Relaxed structures: MgTiO3

In MgTiO3, one O atom in 18 (3-fold site) was replaced by N or P. All runs used one cell of 30 atoms, in which the atoms and the lattice relaxed.

MgTiO3 (C2/m), relaxed in PBEsol (VASP):
{"group": "C2/m", "cell": {"a": 11.164, "b": 2.938, "c": 6.556, "beta": 104.47}, "sites": [["Mg", "4i", 0.1394, 0, 0.8308], ["O", "4i", 0.0172, 0.5, 0.7904], ["O", "4i", 0.1538, 0, 0.5198], ["O", "4i", 0.2044, 0, 0.1547], ["Ti", "4i", 0.1426, 0.5, 0.324]]}

N substituting for O (3-fold site) in MgTiO3 (C2/m), 1 in 18, spin-polarized, relaxed in PBEsol (VASP):
30
Lattice="-1.3967 0 6.3823 5.6072 4.4109 -0.1666 -5.6072 4.4109 0.1666" pbc="T T T"
O 2.072 2.941 0.924
O 2.099 5.874 0.93
Mg 3.814 4.411 0.955
Mg -1.766 2.941 1.119
O -3.509 4.419 1.097
Mg -1.793 5.882 1.122
O -0.471 1.46 1.341
O -0.471 4.421 1.341
O -0.452 7.352 1.252
Ti 1.144 1.468 2.03
Ti 1.144 4.413 2.03
Ti 1.167 7.352 1.991
O 3.206 4.4 2.944
O -2.393 2.941 3.099
O -2.401 5.892 3.111
O 0.961 2.941 3.265
O 0.987 5.903 3.259
O -4.62 4.389 3.426
Ti -2.529 1.472 4.354
Ti -2.529 4.409 4.354
Ti -2.602 7.352 4.379
O -0.916 1.48 5.027
O -0.916 4.401 5.027
N -0.955 7.352 5.158
Mg 0.377 2.941 5.271
O 2.095 4.426 5.296
Mg 0.429 5.853 5.272
Mg -5.178 4.44 5.438
O -3.432 2.941 5.461
O -3.513 5.866 5.462

P substituting for O (3-fold site) in MgTiO3 (C2/m), 1 in 18, spin-polarized, relaxed in PBEsol (VASP):
30
Lattice="-1.3904 0 6.4017 5.7162 4.4457 -0.1381 -5.7162 4.4457 0.1381" pbc="T T T"
O 2.118 2.964 0.936
Mg 3.864 4.473 0.946
O 2.183 5.841 0.956
O -0.38 7.409 1.037
Mg -1.697 2.964 1.09
O -3.533 4.533 1.095
Mg -1.852 5.9 1.084
O -0.459 1.445 1.338
O -0.459 4.483 1.338
Ti 1.18 1.436 2.01
Ti 1.18 4.492 2.01
Ti 1.403 7.409 2.083
O 3.307 4.443 2.931
O -2.475 2.964 3.036
O -2.409 5.931 3.07
O 1.031 2.964 3.322
O 1.007 5.966 3.298
O -4.709 4.407 3.436
Ti 2.899 2.964 4.04
Ti -2.547 1.475 4.384
Ti -2.547 4.453 4.384
O -0.913 1.521 4.994
O -0.913 4.406 4.994
Mg 0.39 2.964 5.316
O 2.097 4.507 5.306
Mg 0.536 5.801 5.288
Mg -5.18 4.573 5.427
O -3.619 5.866 5.445
O -3.424 2.964 5.471
P -1.217 7.409 5.822
